Relaxed structures: Ca2LaScCu2Se6

In Ca2LaScCu2Se6, every Sc atom was replaced by Ga, Y, In or Lu. Each began in the structure of Ca2LaScCu2Se6, and the atoms and the lattice relaxed within its symmetry.

Ca2LaScCu2Se6 (Pm), relaxed in HSE06 (VASP):
{"group": "Pm", "cell": {"a": 8.333, "b": 4.005, "c": 8.897, "beta": 102.17}, "sites": [["Ca", "1a", 0.1824, 0, 0.2355], ["Ca", "1b", 0.8178, 0.5, 0.7557], ["Cu", "1a", 0.072, 0, 0.5774], ["Cu", "1b", 0.91, 0.5, 0.4156], ["La", "1b", 0.335, 0.5, 0.8311], ["Sc", "1a", 0.6796, 0, 0.176], ["Se", "1a", 0.0831, 0, 0.8616], ["Se", "1a", 0.598, 0, 0.8531], ["Se", "1a", 0.7628, 0, 0.4846], ["Se", "1b", 0.2194, 0.5, 0.4964], ["Se", "1b", 0.4474, 0.5, 0.1755], ["Se", "1b", 0.8925, 0.5, 0.1375]]}

Ca2LaScCu2Se6 (Pm), relaxed in PBEsol (GPAW):
{"group": "Pm", "cell": {"a": 8.21, "b": 3.948, "c": 8.808, "beta": 102.15}, "sites": [["Ca", "1a", 0.1828, 0, 0.236], ["Ca", "1b", 0.8157, 0.5, 0.7513], ["Cu", "1a", 0.0719, 0, 0.5789], ["Cu", "1b", 0.9111, 0.5, 0.414], ["La", "1b", 0.3335, 0.5, 0.8335], ["Sc", "1a", 0.6816, 0, 0.176], ["Se", "1a", 0.0774, 0, 0.8611], ["Se", "1a", 0.599, 0, 0.8523], ["Se", "1a", 0.761, 0, 0.4843], ["Se", "1b", 0.2212, 0.5, 0.4971], ["Se", "1b", 0.448, 0.5, 0.1787], ["Se", "1b", 0.8967, 0.5, 0.1368]]}

Ca2LaScCu2Se6 (Pm), relaxed in r2SCAN (VASP):
{"group": "Pm", "cell": {"a": 8.343, "b": 3.994, "c": 8.905, "beta": 102.13}, "sites": [["Ca", "1a", 0.1826, 0, 0.2349], ["Ca", "1b", 0.8176, 0.5, 0.7552], ["Cu", "1a", 0.0701, 0, 0.5767], ["Cu", "1b", 0.9125, 0.5, 0.4174], ["La", "1b", 0.335, 0.5, 0.8308], ["Sc", "1a", 0.6799, 0, 0.1767], ["Se", "1a", 0.0814, 0, 0.8593], ["Se", "1a", 0.5987, 0, 0.8521], ["Se", "1a", 0.7639, 0, 0.4845], ["Se", "1b", 0.2181, 0.5, 0.4965], ["Se", "1b", 0.4461, 0.5, 0.1758], ["Se", "1b", 0.894, 0.5, 0.1403]]}

Ca2LaGaCu2Se6 (Pm), relaxed in PBEsol (GPAW):
{"group": "Pm", "cell": {"a": 8.296, "b": 3.953, "c": 8.633, "beta": 102.39}, "sites": [["Ca", "1a", 0.1681, 0, 0.2345], ["Ca", "1b", 0.8102, 0.5, 0.7476], ["Cu", "1a", 0.0826, 0, 0.5822], ["Cu", "1b", 0.9367, 0.5, 0.4279], ["Ga", "1a", 0.6669, 0, 0.1605], ["La", "1b", 0.3291, 0.5, 0.8412], ["Se", "1a", 0.0717, 0, 0.8635], ["Se", "1a", 0.5925, 0, 0.8475], ["Se", "1a", 0.7757, 0, 0.4713], ["Se", "1b", 0.2363, 0.5, 0.499], ["Se", "1b", 0.4532, 0.5, 0.1888], ["Se", "1b", 0.877, 0.5, 0.1361]]}

Ca2LaGaCu2Se6 (Pm), relaxed in r2SCAN (VASP):
{"group": "Pm", "cell": {"a": 8.403, "b": 3.994, "c": 8.733, "beta": 102.42}, "sites": [["Ca", "1a", 0.1745, 0, 0.2338], ["Ca", "1b", 0.8125, 0.5, 0.7522], ["Cu", "1a", 0.0757, 0, 0.5789], ["Cu", "1b", 0.9329, 0.5, 0.4298], ["Ga", "1a", 0.6709, 0, 0.1639], ["La", "1b", 0.3318, 0.5, 0.8374], ["Se", "1a", 0.0764, 0, 0.8617], ["Se", "1a", 0.5947, 0, 0.8509], ["Se", "1a", 0.7729, 0, 0.4714], ["Se", "1b", 0.2293, 0.5, 0.4972], ["Se", "1b", 0.4521, 0.5, 0.1836], ["Se", "1b", 0.8762, 0.5, 0.1392]]}

Ca2LaYCu2Se6 (Pm), relaxed in PBEsol (GPAW):
{"group": "Pm", "cell": {"a": 8.338, "b": 3.993, "c": 8.865, "beta": 101.31}, "sites": [["Ca", "1a", 0.1798, 0, 0.236], ["Ca", "1b", 0.8212, 0.5, 0.759], ["Cu", "1a", 0.0746, 0, 0.5787], ["Cu", "1b", 0.914, 0.5, 0.4172], ["La", "1b", 0.3312, 0.5, 0.8273], ["Se", "1a", 0.0817, 0, 0.8595], ["Se", "1a", 0.593, 0, 0.8427], ["Se", "1a", 0.7707, 0, 0.4958], ["Se", "1b", 0.2178, 0.5, 0.4956], ["Se", "1b", 0.4319, 0.5, 0.1733], ["Se", "1b", 0.907, 0.5, 0.1388], ["Y", "1a", 0.6773, 0, 0.176]]}

Ca2LaYCu2Se6 (Pm), relaxed in r2SCAN (VASP):
{"group": "Pm", "cell": {"a": 8.454, "b": 4.039, "c": 8.985, "beta": 101.32}, "sites": [["Ca", "1a", 0.179, 0, 0.2354], ["Ca", "1b", 0.822, 0.5, 0.7606], ["Cu", "1a", 0.0732, 0, 0.5767], ["Cu", "1b", 0.916, 0.5, 0.4199], ["La", "1b", 0.3325, 0.5, 0.8252], ["Se", "1a", 0.0846, 0, 0.857], ["Se", "1a", 0.5938, 0, 0.8443], ["Se", "1a", 0.773, 0, 0.4952], ["Se", "1b", 0.216, 0.5, 0.4959], ["Se", "1b", 0.4302, 0.5, 0.1705], ["Se", "1b", 0.9042, 0.5, 0.1421], ["Y", "1a", 0.6755, 0, 0.1772]]}

Ca2LaInCu2Se6 (Pm), relaxed in PBEsol (GPAW):
{"group": "Pm", "cell": {"a": 8.387, "b": 3.997, "c": 8.713, "beta": 101.91}, "sites": [["Ca", "1a", 0.1648, 0, 0.235], ["Ca", "1b", 0.8186, 0.5, 0.7548], ["Cu", "1a", 0.0831, 0, 0.5819], ["Cu", "1b", 0.9355, 0.5, 0.431], ["In", "1a", 0.6628, 0, 0.163], ["La", "1b", 0.3305, 0.5, 0.8345], ["Se", "1a", 0.0789, 0, 0.8625], ["Se", "1a", 0.5907, 0, 0.8368], ["Se", "1a", 0.7803, 0, 0.483], ["Se", "1b", 0.231, 0.5, 0.4973], ["Se", "1b", 0.436, 0.5, 0.1836], ["Se", "1b", 0.8879, 0.5, 0.1366]]}

Ca2LaInCu2Se6 (Pm), relaxed in r2SCAN (VASP):
{"group": "Pm", "cell": {"a": 8.484, "b": 4.037, "c": 8.833, "beta": 101.92}, "sites": [["Ca", "1a", 0.1691, 0, 0.2338], ["Ca", "1b", 0.8199, 0.5, 0.759], ["Cu", "1a", 0.0771, 0, 0.5787], ["Cu", "1b", 0.9324, 0.5, 0.4336], ["In", "1a", 0.6658, 0, 0.1665], ["La", "1b", 0.3324, 0.5, 0.8304], ["Se", "1a", 0.0827, 0, 0.8599], ["Se", "1a", 0.5927, 0, 0.8412], ["Se", "1a", 0.7779, 0, 0.4833], ["Se", "1b", 0.2254, 0.5, 0.4959], ["Se", "1b", 0.4367, 0.5, 0.178], ["Se", "1b", 0.8881, 0.5, 0.1396]]}

Ca2LaLuCu2Se6 (Pm), relaxed in PBEsol (GPAW):
{"group": "Pm", "cell": {"a": 8.291, "b": 3.976, "c": 8.845, "beta": 101.68}, "sites": [["Ca", "1a", 0.1808, 0, 0.2365], ["Ca", "1b", 0.8189, 0.5, 0.7557], ["Cu", "1a", 0.0737, 0, 0.5788], ["Cu", "1b", 0.9138, 0.5, 0.417], ["La", "1b", 0.3315, 0.5, 0.8294], ["Lu", "1a", 0.6785, 0, 0.175], ["Se", "1a", 0.0799, 0, 0.86], ["Se", "1a", 0.595, 0, 0.8463], ["Se", "1a", 0.7668, 0, 0.4915], ["Se", "1b", 0.2196, 0.5, 0.4963], ["Se", "1b", 0.4381, 0.5, 0.1756], ["Se", "1b", 0.9033, 0.5, 0.1378]]}

Ca2LaLuCu2Se6 (Pm), relaxed in r2SCAN (VASP):
{"group": "Pm", "cell": {"a": 8.409, "b": 4.021, "c": 8.958, "beta": 101.69}, "sites": [["Ca", "1a", 0.1806, 0, 0.2358], ["Ca", "1b", 0.8199, 0.5, 0.7577], ["Cu", "1a", 0.0718, 0, 0.5767], ["Cu", "1b", 0.9149, 0.5, 0.4199], ["La", "1b", 0.3329, 0.5, 0.8271], ["Lu", "1a", 0.6773, 0, 0.176], ["Se", "1a", 0.0831, 0, 0.8578], ["Se", "1a", 0.5956, 0, 0.8476], ["Se", "1a", 0.7689, 0, 0.491], ["Se", "1b", 0.2172, 0.5, 0.4962], ["Se", "1b", 0.4369, 0.5, 0.1727], ["Se", "1b", 0.9008, 0.5, 0.1414]]}
